Computed properties of Ti2IrCo (P4/mmm)

Ti2IrCo was built from Ti2RuCo (P4/mmm; itself made from TiRu by substitution) by replacing Ru by Ir.

Our DFT code relaxed the cell in PBE, with our DFT code's soft PAW datasets, plane waves to 420 eV, Gaussian smearing of 0.1 eV. A copy was also relaxed with the machine-learned potential MACE-MPA-0 and r2SCAN (our DFT code).

Computing times, on virtual CPUs of a shared Intel Xeon (Granite Rapids) server
Method | k-points | One run
PBE (our DFT code) | 12×12×6 | 2.8 min on 1 CPU
r2SCAN (our DFT code) | 12×12×6 | 83 s on 2 CPUs
MACE-MPA-0 | n/a | under 1 s on 1 CPU
One run is the wall time to compute the 4-atom cell from scratch, at fixed geometry with those k-points, plus any analysis of its bands, orbitals and charges, which differs between methods.

The density of states is a broadened average over interpolated bands, and can be 20% or more from the value at the Fermi level itself. The Fermi velocity is from interpolated bands, which at times puts it 10 to 20% too low. Bulk Ti2IrCo was computed with parallel spins. At its relaxed geometry under PBE, the lower of two antiparallel starts ends about 35 meV per magnetic atom lower, so the moment, gap and stability given are not the ground state's.

data_Ti2IrCo
_symmetry_space_group_name_H-M 'P4/mmm'
_symmetry_Int_Tables_number 123
_cell_length_a 2.998
_cell_length_b 2.998
_cell_length_c 6.334
_cell_angle_alpha 90
_cell_angle_beta 90
_cell_angle_gamma 90
loop_
_atom_site_label
_atom_site_fract_x
_atom_site_fract_y
_atom_site_fract_z
Ti1 0 0 0.2362
Co1 0.5 0.5 0
Ir1 0.5 0.5 0.5

Property | PBE | MACE-MPA-0 | r2SCAN
Formation energy (eV/atom) | −0.626 | −0.623 | n/a
Spin moment per atom (μB) | 0.33 | n/a | 0.43
Volume per atom (Å³) | 14.23 | 14.13 | 14.13
Bulk modulus (GPa) | 191 | 189 | 202
Density of states at E_F (states/eV per atom) | 0.93 | n/a | 0.61
Shear modulus (GPa) | 64 | 31 | 93
Debye temperature from elasticity (K) | 346 | 242 | 416
Highest phonon at Γ (cm⁻¹) | n/a | 292 | n/a
Mean Fermi velocity (10⁵ m/s) | 2.7 | n/a | 2.7

It has no band gap in PBE, and the states at the Fermi level are mainly Ti d and Co d.

At 0 K, PBE in the program VASP finds no imaginary vibration at the zone centre, though MACE-MPA-0 finds a vibration that is very soft or unstable.